Computed properties of SrPd5Ge2 (Immm)

The starting structure is a calculated one from the Alexandria database (agm003475027).

How was it computed?
The geometry is from r2SCAN (VASP, 500 eV cutoff) under symmetry constraints. Values from PBEsol (VASP) and the machine-learned potential PET-OMat-S follow a separate relaxation.

Computing times, on virtual CPUs of a shared AMD EPYC server
Method | k-points | One run
r2SCAN (VASP) | 10×10×10 | not given
r2SCAN (GPAW) | 10×10×10 | 20 min on 8 CPUs
PBEsol (VASP) | 10×10×10 | not given
TM (VASP) | 10×10×10 | not given
PET-OMat-S | n/a | under 1 s on 1 CPU
One run is the wall time to compute the 8-atom cell from scratch, at fixed geometry with those k-points, plus any analysis of its bands, orbitals and charges, which differs between methods.

The density of states is a broadened average over interpolated bands, and can be 20% or more from the value at the Fermi level itself.

What does the calculation predict?
Method | Formation energy (eV/atom) | Volume per atom (Å³) | Bulk modulus (GPa) | Density of states at E_F (states/eV per atom)
r2SCAN | −0.635 | 17.92 | n/a | 0.40
PBEsol | −0.630 | 17.42 | n/a | 0.41
PET-OMat-S | −0.625 | 18.36 | 99 | n/a

It has no band gap in r2SCAN.

What is known of its stability?
At 0 K, PET-OMat-S finds no imaginary vibration in a supercell of 64 atoms.

Where are the atoms?
{"space_group": "Immm (No. 71)", "abc_angstrom": [3.981, 7.187, 10.023], "angles": [90, 90, 90], "sites": [["Ge", "4j", 0, 0.5, 0.2426], ["Sr", "2a", 0, 0, 0], ["Pd", "2d", 0, 0.5, 0], ["Pd", "8l", 0, 0.1928, 0.349]]}